Relaxed structures from a DFT study of B on S's site in CdS (P63mc)

They can include metastable forms and reference structures, such as a clean host or a free molecule. Learned potentials proposed many of the starting structures, and made any amorphous part.

A periodic cell (BCd24S23, charge -3), relaxed in r2SCAN+rVV10:
48
Lattice="8.2872 0 -6.7361 -4.1436 7.1769 -6.7361 4.1436 7.1769 6.7361" pbc="T T T"
Cd 4.174 4.86 -10.132
Cd 5.908 8.581 -10.143
S 4.155 4.771 -7.572
S 6.23 8.328 -7.517
S 2.01 8.36 -7.545
Cd 2.076 5.986 -6.756
Cd 4.12 9.554 -6.818
Cd 8.265 9.572 -6.753
Cd 6.257 5.945 -6.68
Cd -2.101 6.039 -6.732
Cd -0.066 9.513 -6.689
Cd 8.269 2.444 -6.356
S 4.135 2.357 -4.213
B 8.269 2.373 -4.192
S -2.041 6.042 -4.209
S 2.134 5.961 -4.209
S 6.288 5.963 -4.152
S 0.007 9.532 -4.155
S 4.158 9.56 -4.228
S 8.302 9.619 -4.207
S 6.189 13.157 -4.158
Cd 6.506 1.352 -3.472
Cd 8.383 4.423 -3.467
Cd 4.222 4.735 -3.395
Cd 0.002 4.82 -3.427
Cd 2.09 8.369 -3.405
Cd 6.238 8.357 -3.416
Cd 4.139 11.947 -3.396
S 2.006 1.218 -0.877
S -0.015 4.765 -0.915
S 6.211 8.359 -0.854
S 10.378 8.377 -0.879
S 4.124 4.752 -0.835
S 8.292 4.801 -0.825
S 2.063 8.357 -0.848
S -0.02 11.975 -0.843
S 4.118 11.96 -0.839
Cd 2.021 5.934 -0.009
Cd 6.215 5.943 -0.016
Cd 10.329 6.019 0.042
Cd 8.325 9.531 0.001
Cd 4.138 9.558 -0.029
S 2.067 6.027 2.512
S 6.19 5.966 2.532
S 4.152 9.585 2.494
Cd 4.09 4.759 3.33
Cd 2.081 8.389 3.353
Cd 6.223 8.375 3.353

A periodic cell (BCd24S23, charge -1, atomic moments summing to 1.1 μB), relaxed in r2SCAN+rVV10:
48
Lattice="8.2872 0 -6.7361 -4.1436 7.1769 -6.7361 4.1436 7.1769 6.7361" pbc="T T T"
Cd 6.019 8.438 -10.397
S 6.201 8.354 -7.716
S 4.15 4.776 -7.591
S 2.104 8.377 -7.557
Cd 2.085 5.98 -6.753
Cd 6.236 5.996 -6.77
Cd 8.236 9.533 -6.791
Cd 4.191 2.383 -6.741
Cd 0.025 9.559 -6.748
Cd 4.198 9.567 -6.747
Cd 8.408 2.264 -6.464
S 4.149 2.419 -4.203
B 8.302 2.442 -4.189
S -2.032 5.944 -4.211
S 2.044 5.989 -4.205
S 6.2 6.033 -4.222
S -0.004 9.561 -4.209
S 4.154 9.607 -4.196
S 8.297 9.585 -4.231
S 6.237 13.302 -4.165
Cd 6.387 1.464 -3.379
Cd 8.105 4.514 -3.361
Cd 4.141 4.826 -3.395
Cd 10.35 8.326 -3.373
Cd 2.077 8.389 -3.377
Cd 6.229 8.401 -3.364
Cd 4.184 12.022 -3.404
Cd 8.277 11.994 -3.409
Cd 0.008 4.74 -3.314
S 2.127 1.148 -0.871
S 4.165 11.938 -0.858
S -0.009 4.676 -0.784
S 4.117 4.788 -0.842
S 8.289 4.806 -0.797
S 2.064 8.34 -0.828
S 6.236 8.366 -0.823
S 10.431 8.402 -0.826
S -0.019 11.954 -0.831
Cd 2.018 5.94 0.043
Cd 6.196 5.96 0.006
Cd 10.354 6.017 0.027
Cd 4.142 9.55 -0.015
Cd 2.085 13.113 -0.009
S 6.185 5.963 2.544
S 4.141 9.536 2.523
S 1.952 5.922 2.581
Cd 6.235 8.363 3.342
Cd 4.072 4.779 3.351

A periodic cell (BCd24S23, charge +1), relaxed in r2SCAN+rVV10:
48
Lattice="8.2872 0 -6.7361 -4.1436 7.1769 -6.7361 4.1436 7.1769 6.7361" pbc="T T T"
Cd 5.291 8.515 -10.066
Cd 2.372 8.578 -10.048
S 4.091 4.731 -7.609
S 6.11 8.368 -7.588
S 2.085 8.42 -7.456
Cd 2.049 5.984 -6.827
Cd 8.182 9.517 -6.759
Cd 4.236 2.369 -6.694
Cd 6.126 5.982 -6.737
Cd 4.148 9.608 -6.57
S 2.057 6.01 -4.265
S -0.683 9.689 -4.348
S 4.269 2.328 -4.166
S 6.294 5.814 -4.191
S -2.262 6.178 -4.185
S 8.366 9.515 -4.191
S 6.187 13.327 -4.176
S 4.307 9.615 -4.052
Cd -0.125 4.99 -3.49
Cd 4.109 4.736 -3.446
Cd 8.179 11.957 -3.429
Cd 7.921 3.993 -3.291
Cd 6.372 8.208 -3.31
Cd 0.063 11.965 -3.251
Cd 4.16 12.082 -3.317
Cd 2.489 8.184 -3.2
Cd 10.499 8.979 -2.999
S 2.034 1.052 -1.047
S -0.179 4.773 -0.993
S 4.065 4.769 -0.893
S 8.313 4.762 -0.853
S 6.287 8.325 -0.781
S 2.038 8.351 -0.763
S -0.059 11.929 -0.765
S 4.09 11.951 -0.795
S 10.64 8.517 -0.58
Cd 4.032 2.309 -0.225
Cd 1.904 5.894 -0.174
Cd 6.188 5.883 -0.087
Cd 4.184 9.541 -0.05
Cd 10.322 6.054 0.004
Cd 2.017 13.146 0.039
Cd 0.448 2.591 0.283
B 1.963 3.434 1.831
S 1.848 5.199 2.38
S 6.175 5.903 2.458
S 4.216 9.689 2.478
Cd 6.256 8.336 3.197

A periodic cell (BCd24S23, charge +3), relaxed in r2SCAN+rVV10:
48
Lattice="8.2872 0 -6.7361 -4.1436 7.1769 -6.7361 4.1436 7.1769 6.7361" pbc="T T T"
Cd 1.651 8.097 -9.942
S 4.112 4.746 -7.585
S 2.063 8.369 -7.516
S 6.218 8.378 -7.515
Cd 2.052 5.922 -6.78
Cd 6.184 5.927 -6.8
Cd 4.138 9.621 -6.847
Cd 8.294 9.58 -6.681
Cd 8.565 2.566 -6.167
S -0.682 9.803 -4.381
S -2.141 5.812 -4.294
S 6.04 6.052 -4.279
S 4.161 9.621 -4.312
S 4.093 2.386 -4.186
S 2.005 5.959 -4.248
S 8.38 9.446 -4.153
S 6.219 13.104 -4.249
Cd -0.012 4.678 -3.457
Cd 4.07 4.755 -3.369
Cd 6.206 8.441 -3.378
Cd 8.213 11.866 -3.357
Cd 4.131 11.952 -3.368
Cd 2.466 8.175 -3.302
Cd 8.038 5.194 -3.224
Cd -1.832 7.918 -3.158
Cd 0.156 12.034 -3.242
Cd 10.47 8.957 -2.884
S 1.944 1.168 -0.894
S -0.116 4.685 -0.943
S 4.118 4.794 -0.852
S 2.024 8.372 -0.876
S 6.241 8.369 -0.864
S 4.124 11.934 -0.862
S 8.305 4.86 -0.824
S -0.036 11.943 -0.789
S 10.592 8.563 -0.459
Cd 4.039 2.349 -0.271
Cd 1.938 5.935 -0.302
Cd 4.14 9.538 -0.09
Cd 2.072 13.165 -0.09
Cd 6.166 6 -0.022
Cd 10.387 6.087 -0.042
Cd 8.287 9.55 0.023
B 1.861 3.472 1.989
S 1.968 5.28 2.314
S 4.116 9.478 2.43
S 6.24 5.973 2.488
Cd 6.147 8.349 3.348

A periodic cell (BCd24S23, charge -2, atomic moments summing to 0.6 μB), relaxed in r2SCAN+rVV10:
48
Lattice="8.2872 0 -6.7361 -4.1436 7.1769 -6.7361 4.1436 7.1769 6.7361" pbc="T T T"
Cd 5.837 8.338 -10.29
Cd 2.444 8.548 -9.974
S 4.151 4.755 -7.593
S 6.201 8.364 -7.635
S 2.047 8.362 -7.443
Cd 6.222 5.996 -6.753
Cd 8.249 9.549 -6.774
Cd 4.165 9.597 -6.766
Cd 4.232 2.36 -6.706
Cd 2.084 5.945 -6.742
Cd -0.055 9.543 -6.681
Cd 8.461 2.479 -6.4
S 4.249 2.349 -4.174
B 8.276 2.424 -4.203
S -2.044 5.903 -4.247
S 2.102 5.971 -4.199
S 6.165 6.056 -4.212
S -0.105 9.511 -4.151
S 4.131 9.599 -4.197
S 8.313 9.568 -4.22
S 6.211 13.238 -4.167
Cd 8.124 4.526 -3.553
Cd 4.171 4.738 -3.38
Cd 0.032 4.757 -3.397
Cd 2.029 8.393 -3.415
Cd 6.221 8.424 -3.365
Cd 4.16 12.002 -3.402
Cd 8.264 11.978 -3.417
S 2.072 1.186 -0.906
S -0.007 4.791 -0.885
S 8.302 4.81 -0.881
S 2.068 8.371 -0.857
S 4.12 4.77 -0.823
S 6.257 8.368 -0.818
S 10.48 8.43 -0.812
S 4.14 11.946 -0.849
S -0.035 11.961 -0.844
Cd 6.231 5.935 -0.018
Cd 2.032 5.975 0.022
Cd 10.329 6.04 0.016
Cd 4.153 9.544 -0.026
Cd 2.05 13.168 -0.044
S 6.171 5.948 2.529
S 4.178 9.536 2.504
S 1.987 5.987 2.552
Cd 4.052 4.752 3.334
Cd 6.291 8.368 3.31
Cd 2.101 8.36 3.406

A periodic cell (BCd24S23, atomic moments summing to 1.7 μB), relaxed in r2SCAN+rVV10:
48
Lattice="8.2872 0 -6.7361 -4.1436 7.1769 -6.7361 4.1436 7.1769 6.7361" pbc="T T T"
Cd 6.08 8.464 -10.166
S 4.13 4.767 -7.583
S 2.086 8.374 -7.604
S 6.194 8.371 -7.606
Cd 2.069 5.983 -6.756
Cd 6.201 5.974 -6.761
Cd 8.271 9.56 -6.759
Cd 4.146 2.381 -6.718
Cd -2.076 5.979 -6.725
Cd 4.143 9.561 -6.71
Cd 8.284 2.384 -6.563
S 4.181 2.383 -4.181
B 8.287 2.388 -4.204
S -2.075 6.017 -4.185
S 2.063 5.985 -4.21
S 6.247 5.953 -4.22
S -0.033 9.571 -4.217
S 4.149 9.575 -4.179
S 8.293 9.566 -4.213
S 6.224 13.198 -4.217
Cd 6.367 1.277 -3.432
Cd 8.299 4.625 -3.437
Cd -0.009 4.781 -3.363
Cd 4.149 4.796 -3.391
Cd 6.233 8.347 -3.373
Cd 2.048 8.38 -3.378
Cd 4.158 11.985 -3.371
Cd 8.283 11.968 -3.393
Cd 2.085 1.206 -3.348
S 8.286 4.757 -0.875
S 2.048 1.205 -0.807
S -0.01 4.746 -0.815
S 4.133 4.783 -0.847
S 2.062 8.363 -0.837
S 6.223 8.358 -0.836
S 10.379 8.383 -0.816
S -0.001 11.957 -0.841
S 4.135 11.957 -0.833
Cd 4.152 2.383 -0.027
Cd 2.056 5.968 -0.004
Cd 6.218 5.955 -0.02
Cd 10.345 5.972 -0.027
Cd 4.145 9.553 -0.016
S 2.057 5.963 2.539
S 6.223 5.991 2.524
S 4.152 9.563 2.527
Cd 4.152 4.787 3.351
Cd 2.077 8.37 3.373

A periodic cell (BCd24S23, charge +2, atomic moments summing to 0.6 μB), relaxed in r2SCAN+rVV10:
48
Lattice="8.2872 0 -6.7361 -4.1436 7.1769 -6.7361 4.1436 7.1769 6.7361" pbc="T T T"
Cd 5.353 8.472 -10.165
S 6.106 8.373 -7.693
S 4.077 4.704 -7.615
S 2.134 8.401 -7.561
Cd 2.048 5.975 -6.832
Cd 6.118 5.983 -6.835
Cd 8.171 9.5 -6.784
Cd 4.189 2.363 -6.655
Cd -2.114 5.962 -6.659
Cd 4.168 9.576 -6.595
S -0.565 9.672 -4.363
S 6.199 5.893 -4.27
S 1.995 6.024 -4.267
S 8.372 9.45 -4.223
S 6.22 13.271 -4.217
S 4.249 2.339 -4.122
S -2.231 6.105 -4.141
S 4.268 9.642 -4.093
Cd 4.057 4.765 -3.462
Cd 6.486 1.337 -3.401
Cd -0.108 4.914 -3.391
Cd 8.184 11.88 -3.429
Cd 7.912 4.304 -3.328
Cd 6.328 8.266 -3.316
Cd 4.17 12.092 -3.319
Cd 2.438 8.216 -3.236
Cd 0.175 11.969 -3.222
Cd 10.491 8.917 -3.002
S 1.982 1.122 -0.884
S -0.131 4.683 -0.856
S 8.278 4.738 -0.875
S 4.088 4.777 -0.905
S 6.265 8.346 -0.795
S 2.036 8.364 -0.787
S -0.05 11.922 -0.762
S 4.081 11.967 -0.806
S 10.577 8.487 -0.569
Cd 4.101 2.316 -0.308
Cd 1.944 5.922 -0.22
Cd 6.177 5.926 -0.08
Cd 10.306 6.021 -0.036
Cd 4.174 9.56 -0.043
Cd 0.293 2.503 0.476
B 2.095 3.457 1.981
S 1.917 5.227 2.387
S 6.208 5.969 2.464
S 4.21 9.655 2.492
Cd 6.228 8.368 3.325

A periodic cell (BCd24S23, charge +3), relaxed in r2SCAN+rVV10:
48
Lattice="8.2872 0 -6.7361 -4.1436 7.1769 -6.7361 4.1436 7.1769 6.7361" pbc="T T T"
Cd 1.526 8.055 -9.843
S 4.037 4.781 -7.545
S 6.056 8.365 -7.524
S 1.879 8.382 -7.413
Cd 3.991 9.637 -6.808
Cd 1.972 5.936 -6.702
Cd 6.057 5.975 -6.674
Cd 8.117 9.576 -6.727
S -1.033 10.19 -4.36
S 4.143 9.581 -4.283
S 4.107 2.397 -4.244
S 1.948 5.941 -4.176
S -2.137 5.978 -4.21
S 6.137 5.98 -4.168
S 8.209 9.568 -4.218
S 6.277 13.151 -4.244
Cd 8.08 4.601 -3.489
Cd 4.074 4.76 -3.424
Cd 10.175 8.335 -3.353
Cd -0.111 4.749 -3.336
Cd 6.186 8.372 -3.337
Cd 4.282 11.887 -3.311
Cd 8.271 11.923 -3.31
Cd 2.477 8.147 -3.233
Cd -1.953 8.18 -3.204
Cd 0.442 12.098 -3.177
S 1.984 1.137 -0.876
S 8.15 4.792 -0.934
S 4.094 4.862 -0.912
S -0.124 4.828 -0.783
S 10.2 8.308 -0.83
S 6.065 8.397 -0.824
S 1.93 8.454 -0.847
S 4.061 11.94 -0.812
S -0.083 11.958 -0.784
Cd -0.122 2.372 -0.569
Cd 1.998 6.026 -0.226
Cd 3.937 2.518 -0.148
Cd 10.208 5.907 -0.042
Cd 6.156 6.015 -0.031
Cd 8.148 9.561 -0.047
Cd 2.009 13.122 0.01
Cd 4.033 9.579 0.078
S 2.535 6.026 2.337
B 1.839 4.333 2.527
S 6.473 6.013 2.479
S 4.007 9.522 2.616
Cd 6.149 8.387 3.287

A periodic cell (BCd24S23, charge +3), relaxed in r2SCAN+rVV10:
48
Lattice="8.2872 0 -6.7361 -4.1436 7.1769 -6.7361 4.1436 7.1769 6.7361" pbc="T T T"
B 4.232 7.391 -11.464
S 2.676 6.474 -11.12
S 6.266 8.362 -7.621
S 4.162 4.84 -7.532
S 2.097 8.389 -7.533
Cd 6.305 5.952 -6.804
Cd 4.208 9.568 -6.833
Cd 2.086 5.986 -6.712
Cd 8.356 2.054 -6.175
S -2.549 6.377 -4.426
S 4.092 2.573 -4.294
S 6.165 6.058 -4.272
S 4.156 9.549 -4.304
S 8.293 9.545 -4.256
S 0.129 9.725 -4.293
S 1.912 5.993 -4.181
Cd 2.056 1.298 -3.453
Cd 4.096 4.948 -3.379
Cd 2.092 8.37 -3.38
Cd 6.207 8.435 -3.37
Cd -1.711 8.489 -3.313
Cd 3.77 11.746 -3.304
Cd 5.792 1.265 -3.191
Cd 8.254 5.361 -3.205
Cd 8.298 11.779 -3.243
Cd 0.437 4.443 -2.908
S 2.085 1.339 -0.939
S 4.131 4.852 -0.87
S 2.064 8.354 -0.867
S 6.231 8.415 -0.864
S 10.437 8.508 -0.873
S 0.04 11.986 -0.857
S 4.191 11.983 -0.881
S 8.301 4.816 -0.788
S 0.038 4.498 -0.477
Cd 10.395 6.095 -0.271
Cd 2.131 13.284 -0.312
Cd 4.149 2.469 -0.083
Cd 4.133 9.567 -0.085
Cd 8.319 9.578 -0.089
Cd 2.048 5.984 0.011
Cd 6.18 6.034 -0.05
Cd 0.043 9.599 -0.038
S 4.128 9.645 2.437
S 2.103 6.053 2.541
S 6.244 6.089 2.481
Cd 4.17 4.901 3.362
Cd 2.129 8.466 3.357

A periodic cell (BCd24S23, charge +1), relaxed in r2SCAN+rVV10:
48
Lattice="8.2872 0 -6.7361 -4.1436 7.1769 -6.7361 4.1436 7.1769 6.7361" pbc="T T T"
Cd 5.329 8.471 -10.323
S 6 8.341 -7.789
S 1.938 8.391 -7.686
S 4.03 4.719 -7.6
Cd 1.991 6.006 -6.825
Cd 6.098 5.981 -6.84
Cd 4.006 9.537 -6.768
Cd 8.022 9.499 -6.843
Cd -2.108 5.955 -6.593
Cd 8.115 2.208 -6.138
S -1.156 10.248 -4.395
S 6.107 5.984 -4.275
S 8.252 9.503 -4.289
S 1.928 5.909 -4.247
S 4.138 9.604 -4.233
S 6.253 13.173 -4.235
S 4.209 2.271 -4.145
S -2.088 6.063 -4.077
Cd 6.562 1.319 -3.596
Cd 8.094 4.636 -3.515
Cd 4.065 4.7 -3.521
Cd 6.213 8.351 -3.352
Cd 8.283 11.904 -3.422
Cd 2.044 1.184 -3.287
Cd 10.292 8.455 -3.253
Cd 4.274 11.979 -3.29
Cd -0.108 4.732 -3.193
Cd 2.491 8.079 -3.238
Cd 0.4 12.019 -3.151
S 4.05 4.829 -0.972
S 8.131 4.735 -0.923
S 1.922 8.391 -0.852
S 6.091 8.361 -0.825
S 4.046 11.922 -0.785
S 1.834 1.165 -0.733
S 10.285 8.355 -0.75
S -0.064 11.943 -0.736
S -0.124 4.569 -0.639
Cd 3.956 2.42 -0.301
Cd 1.918 5.941 -0.198
Cd 10.179 5.919 -0.036
Cd 6.117 5.956 -0.031
Cd 4.033 9.54 0.072
Cd 8.169 9.527 0.053
S 2.65 6.194 2.315
B 1.894 4.525 2.513
S 6.41 6 2.499
S 4.115 9.556 2.594

A periodic cell (BCd24S23, charge +2, atomic moments summing to 0.6 μB), relaxed in r2SCAN+rVV10:
48
Lattice="8.2872 0 -6.7361 -4.1436 7.1769 -6.7361 4.1436 7.1769 6.7361" pbc="T T T"
Cd 5.244 8.48 -10.104
S 4.023 4.753 -7.581
S 5.989 8.335 -7.639
S 1.956 8.43 -7.503
Cd 1.986 6.016 -6.779
Cd 8.032 9.522 -6.841
Cd 6.042 5.99 -6.705
Cd 6.065 13.082 -6.715
Cd -2.159 5.928 -6.591
Cd 4.034 9.6 -6.621
S 8.194 9.565 -4.29
S -1.043 10.055 -4.317
S 4.222 2.341 -4.165
S 6.3 5.851 -4.186
S 1.978 5.968 -4.214
S 6.233 13.285 -4.192
S -2.185 6.156 -4.097
S 4.203 9.624 -4.115
Cd 7.955 3.989 -3.486
Cd 4.112 4.766 -3.494
Cd 6.472 1.369 -3.386
Cd 8.233 11.942 -3.391
Cd -0.142 4.86 -3.337
Cd 6.256 8.254 -3.326
Cd 10.214 8.501 -3.326
Cd 2.448 8.167 -3.214
Cd 4.268 12.029 -3.246
Cd 0.365 12.087 -3.193
S 8.238 4.701 -0.986
S 1.984 1.102 -0.855
S 4.084 4.841 -0.935
S -0.12 4.796 -0.769
S 10.206 8.31 -0.821
S 6.111 8.362 -0.801
S 1.943 8.45 -0.804
S -0.081 11.956 -0.779
S 4.042 11.953 -0.744
Cd -0.104 2.346 -0.437
Cd 3.988 2.461 -0.206
Cd 2.002 6.012 -0.223
Cd 6.221 5.933 -0.131
Cd 8.163 9.573 0.047
Cd 4.075 9.568 0.086
S 2.295 5.99 2.411
S 6.384 5.97 2.423
B 1.935 4.234 2.513
S 4.091 9.569 2.638
Cd 6.245 8.353 3.311

A periodic cell (BCd48S47, charge -1, atomic moments summing to 1.1 μB), relaxed in r2SCAN+rVV10:
96
Lattice="0 0 13.4722 12.4308 7.1769 0 0 14.3539 0" pbc="T T T"
Cd 6.212 5.967 0.004
Cd 4.17 9.527 0.012
Cd 8.372 9.548 0.013
Cd 0.008 9.575 0.005
Cd 10.422 13.096 0.017
Cd 8.333 16.741 0.012
Cd 2.015 5.935 0.056
Cd 10.371 6.049 0.052
Cd 0.229 2.268 0.264
S 6.167 5.974 2.543
S 4.095 9.541 2.548
S 8.229 9.581 2.547
B 12.41 9.578 2.512
S 2.085 13.149 2.503
S 6.179 13.189 2.515
S 4.168 16.753 2.506
S 8.307 16.81 2.549
S 12.419 16.799 2.543
S 1.894 5.895 2.587
S 10.354 6.185 2.581
S 10.322 13.2 2.551
Cd 1.903 1.306 3.015
Cd 4.045 4.796 3.327
Cd 8.323 4.884 3.342
Cd 2.013 8.307 3.347
Cd 8.247 11.982 3.329
Cd 12.381 19.225 3.324
Cd 6.183 8.362 3.386
Cd 10.502 8.739 3.399
Cd 12.191 11.657 3.401
Cd 4.134 11.947 3.364
Cd 6.238 15.583 3.359
Cd 10.364 15.584 3.387
S 2.042 1.224 5.701
S 4.139 4.805 5.882
S 8.285 4.807 5.896
S 2.064 8.381 5.899
S 6.211 8.386 5.931
S 10.328 8.392 5.939
S 4.139 11.968 5.904
S 8.284 11.975 5.89
S 12.409 11.987 5.937
S 6.217 15.567 5.901
S 10.351 15.563 5.932
S 12.418 19.145 5.88
Cd 4.08 2.384 6.635
Cd 2.053 13.232 6.634
Cd 0.016 2.388 6.686
Cd 2.067 5.986 6.731
Cd 6.211 5.983 6.744
Cd 10.362 5.998 6.731
Cd 0.005 9.586 6.744
Cd 4.129 9.575 6.743
Cd 6.216 13.17 6.718
Cd 8.279 16.779 6.74
Cd 8.28 9.596 6.771
Cd 10.343 13.168 6.772
S 0.029 2.381 9.23
S 4.155 2.405 9.195
S 2.072 13.143 9.194
S 2.062 5.977 9.278
S 6.218 5.974 9.29
S 10.363 5.999 9.279
S 0.012 9.576 9.29
S 4.144 9.553 9.287
S 8.305 9.57 9.312
S 6.224 13.161 9.267
S 10.369 13.15 9.311
S 8.304 16.762 9.286
Cd 2.102 15.534 10.033
Cd 0.012 4.747 10.135
Cd 4.132 4.776 10.104
Cd 8.304 4.801 10.132
Cd 2.071 8.359 10.134
Cd 6.227 8.37 10.12
Cd 10.404 8.39 10.139
Cd 0.006 11.981 10.103
Cd 4.136 11.966 10.069
Cd 8.287 11.965 10.135
Cd 6.208 15.566 10.073
Cd 10.368 15.551 10.12
S 2.183 15.485 12.547
S 4.125 4.793 12.641
S 4.171 11.912 12.608
S 6.268 15.552 12.611
S 12.417 19.145 12.641
S 0.016 4.657 12.66
S 2.075 8.338 12.672
S 6.265 8.367 12.656
S 10.482 8.425 12.666
S 8.303 11.955 12.665
S 10.387 15.508 12.656
S 8.319 19.151 12.671
Cd 2.103 13.115 13.445
Cd 6.217 13.157 13.447
Cd 4.19 16.742 13.451

A periodic cell (BCd48S47, charge +1), relaxed in r2SCAN+rVV10:
96
Lattice="0 0 13.4722 12.4308 7.1769 0 0 14.3539 0" pbc="T T T"
Cd 4.136 9.56 0.039
Cd 8.276 9.579 0.029
Cd 2.06 13.121 0.02
Cd 10.364 20.33 0.021
Cd 10.38 13.102 0.056
Cd 12.341 9.414 0.655
S 2.786 6.175 2.285
S 3.146 3.066 2.453
B 2.033 4.529 2.548
S 6.533 6.002 2.48
S 0.038 9.536 2.523
S 6.218 13.121 2.513
S 8.362 16.766 2.549
S 10.513 20.386 2.544
S 8.478 9.547 2.561
S 4.228 9.615 2.58
S 10.348 13.104 2.602
S 2.112 13.268 2.555
Cd 10.804 8.553 3.134
Cd 1.29 1.288 3.196
Cd 6.354 8.404 3.341
Cd 12.374 11.771 3.281
Cd 2.118 8.446 3.402
Cd 0.109 11.942 3.354
Cd 8.267 11.899 3.432
Cd 4.122 12.018 3.439
Cd 10.432 15.509 3.409
Cd 8.545 19.153 3.452
Cd 4.688 4.904 3.645
Cd 6.684 15.284 3.577
S 1.935 1.217 5.724
S 10.379 8.4 5.728
S 2.049 8.333 5.915
S 6.215 8.385 5.879
S 12.338 11.926 5.867
S 10.305 15.533 5.944
S 12.423 19.11 5.891
S 4.149 4.792 6.043
S 4.102 11.99 5.96
S 8.226 11.981 5.962
S 6.154 15.566 5.969
S 8.301 19.132 5.959
Cd 3.977 2.333 6.702
Cd 1.948 5.937 6.747
Cd 10.391 6.054 6.693
Cd 8.335 9.543 6.698
Cd 4.131 9.566 6.717
Cd 2.01 13.228 6.713
Cd 12.397 16.729 6.747
Cd 6.266 6.036 6.796
Cd 12.367 9.559 6.798
Cd 10.331 13.137 6.8
Cd 8.259 16.752 6.823
Cd 6.165 13.153 6.863
S 10.368 6.022 9.242
S 1.996 5.945 9.301
S 6.243 5.993 9.311
S 8.311 9.546 9.255
S 4.138 9.56 9.256
S 12.398 9.565 9.309
S 10.386 13.123 9.344
S 2.055 13.197 9.265
S 4.059 16.682 9.253
S 12.397 16.738 9.281
S 6.201 13.183 9.382
S 8.24 16.717 9.355
Cd 4.141 4.76 9.952
Cd 2.059 8.369 10.06
Cd 6.222 8.4 10.118
Cd 4.094 11.95 10.095
Cd 8.29 11.929 10.114
Cd 10.341 15.526 10.134
Cd 8.334 19.141 10.092
Cd 12.421 19.147 10.079
Cd 1.99 1.191 10.23
Cd 10.356 8.372 10.217
Cd 6.136 15.585 10.216
Cd 12.404 11.894 10.287
S 4.183 4.81 12.504
S 2.051 8.411 12.613
S 4.121 11.944 12.641
S 8.321 19.113 12.633
S 12.422 19.128 12.618
S 6.211 8.38 12.663
S 10.39 8.401 12.747
S 8.281 11.97 12.658
S 10.329 15.49 12.681
S 1.901 1.203 12.775
S 6.082 15.614 12.787
S 0.008 4.589 12.859
Cd 2.065 5.986 13.195
Cd 3.954 2.484 13.408
Cd 6.236 5.961 13.413
Cd 6.194 13.158 13.417
Cd 12.383 16.749 13.45
Cd 8.263 16.727 13.454

A periodic cell (BCd48S47, charge +3), relaxed in r2SCAN+rVV10:
96
Lattice="0 0 13.4722 12.4308 7.1769 0 0 14.3539 0" pbc="T T T"
Cd 10.31 13.182 0.026
S 2.583 5.992 2.32
S 3.256 2.981 2.383
B 1.955 4.278 2.529
S 6.559 6.041 2.454
S 0.005 9.541 2.473
S 4.109 9.517 2.485
S 8.307 9.634 2.464
S 2.117 13.147 2.476
S 6.172 13.129 2.48
S 8.363 16.731 2.47
S 10.533 20.34 2.48
S 10.369 13.087 2.555
Cd 6.221 8.429 3.301
Cd 12.327 11.715 3.283
Cd 2.027 8.392 3.379
Cd 0.101 11.896 3.399
Cd 4.149 11.88 3.376
Cd 8.253 11.979 3.405
Cd 10.423 15.496 3.364
Cd 8.528 19.072 3.381
Cd 9.894 8.106 3.542
Cd 6.672 15.298 3.517
Cd 4.68 4.96 3.564
Cd 2.289 15.325 3.561
S 6.214 8.39 5.828
S 12.336 11.967 5.839
S 2.043 8.348 5.87
S 10.341 8.386 5.947
S 4.118 11.968 5.888
S 8.22 11.99 5.91
S 6.16 15.571 5.903
S 10.298 15.567 5.877
S 8.3 19.141 5.883
S 12.426 19.123 5.897
S 1.999 1.207 5.978
S 4.168 4.812 5.961
Cd 1.987 5.953 6.667
Cd 4.131 9.556 6.681
Cd 10.298 13.184 6.713
Cd 12.388 16.721 6.706
Cd 4.096 2.413 6.755
Cd 6.277 6.044 6.75
Cd 8.239 9.604 6.751
Cd 12.372 9.659 6.821
Cd 2.051 13.118 6.768
Cd 6.161 13.168 6.792
Cd 8.252 16.769 6.768
Cd 10.367 20.315 6.757
S 2.062 5.984 9.203
S 4.138 9.559 9.208
S 10.337 13.169 9.237
S 12.399 16.735 9.23
S 4.13 2.386 9.271
S 6.27 6.01 9.254
S 8.258 9.598 9.267
S 12.404 9.587 9.346
S 2.068 13.132 9.279
S 6.192 13.194 9.303
S 8.246 16.731 9.286
S 10.374 20.326 9.271
Cd 4.172 4.817 9.935
Cd 2.057 8.388 10.011
Cd 2.072 15.514 10.044
Cd 6.189 8.391 10.085
Cd 10.289 8.352 10.053
Cd 0 11.928 10.081
Cd 4.146 11.926 10.064
Cd 8.276 11.992 10.07
Cd 12.412 12.036 10.062
Cd 10.339 15.549 10.065
Cd 8.308 19.121 10.075
Cd 6.188 15.568 10.165
S 4.221 4.861 12.489
S 2.047 8.441 12.555
S 6.201 8.391 12.615
S 10.3 8.37 12.628
S 4.154 11.954 12.602
S 8.282 12.003 12.606
S 12.429 12.053 12.639
S 2.063 15.515 12.621
S 10.335 15.53 12.605
S 8.32 19.135 12.605
S 12.43 19.128 12.612
S 6.142 15.597 12.722
Cd 12.402 9.61 12.856
Cd 2.148 6.049 13.179
Cd 4.063 2.517 13.252
Cd 6.274 6.005 13.4
Cd 4.128 9.571 13.415
Cd 8.243 9.623 13.388
Cd 2.078 13.1 13.395
Cd 6.201 13.163 13.4
Cd 12.383 16.74 13.408
Cd 8.288 16.751 13.387
Cd 10.375 20.325 13.412
